Relaxed structures: Au3Ag2In2

Films of Au3Ag2In2 were cut with (001), (100) or (110) faces. Each has the bulk's composition, and bare surfaces. Indices refer to the conventional cell of the ordered crystal (C2/m). The in-plane lattice was held at the bulk's, and all atoms relaxed.

Au3Ag2In2 (C2/m), relaxed in PBEsol (VASP):
{"group": "C2/m", "cell": {"a": 9.216, "b": 4.166, "c": 6.66, "beta": 98.23}, "sites": [["Ag", "4i", 0.1419, 0, 0.4288], ["Au", "2a", 0, 0, 0], ["Au", "4i", 0.2157, 0.5, 0.1531], ["In", "4i", 0.0757, 0.5, 0.7281]]}

The (001) surface of Au3Ag2In2 (C2/m), 13.2 Å film, relaxed in PBEsol (VASP):
14
Lattice="5.0568 -0.0091 0 -1.7099 3.7998 0 0 0 25.2467" pbc="T T F"
Ag 1.657 0.746 6.795
In -0.831 1.911 7.383
Au 1.789 3.089 8.24
Au 0.838 0.377 9.475
Au 3.375 1.519 10.253
In 0.871 2.676 11.102
Ag 3.317 3.777 12.23
Ag 2.498 1.124 13.017
In -0.112 2.234 14.144
Au 2.44 3.383 14.994
Au 1.63 0.734 15.771
Au 4.027 1.812 17.007
In 1.589 3 17.864
Ag 0.811 0.365 18.452

The (100) surface of Au3Ag2In2 (C2/m), 9.2 Å film, relaxed in PBEsol (VASP):
14
Lattice="6.6586 0 0 0 4.1668 0 0 0 21.5212" pbc="T T F"
Au 5.287 0 7.018
In 1.674 0 7.143
Ag 3.597 2.083 7.149
Au 0.027 2.083 8.012
In 4.364 0 9.643
Ag 2.335 2.083 9.646
Au 0.432 0 9.95
Au 4.341 2.083 11.571
Ag 2.439 0 11.876
In 0.41 2.083 11.878
Au 4.747 0 13.509
Ag 1.177 0 14.372
In 3.1 2.083 14.378
Au 6.145 2.083 14.504

The (110) surface of Au3Ag2In2 (C2/m), 7.6 Å film, relaxed in PBEsol (VASP):
14
Lattice="6.6586 -0.0213 0 -0.6444 5.0156 0 0 0 19.9961" pbc="T T F"
In 4.274 4.61 6.666
Au 0.775 0.636 7.25
Ag 3.382 1.863 7.527
Au 6.111 2.973 7.907
Ag 2.106 4.215 8.472
Au 5.23 0.692 9.407
In 1.303 1.727 9.768
In 4.083 3.139 10.228
Au 0.156 4.173 10.589
Ag 3.28 0.651 11.524
Au 5.934 1.871 12.089
Ag 2.004 3.002 12.469
Au 4.611 4.23 12.746
In 1.112 0.255 13.33
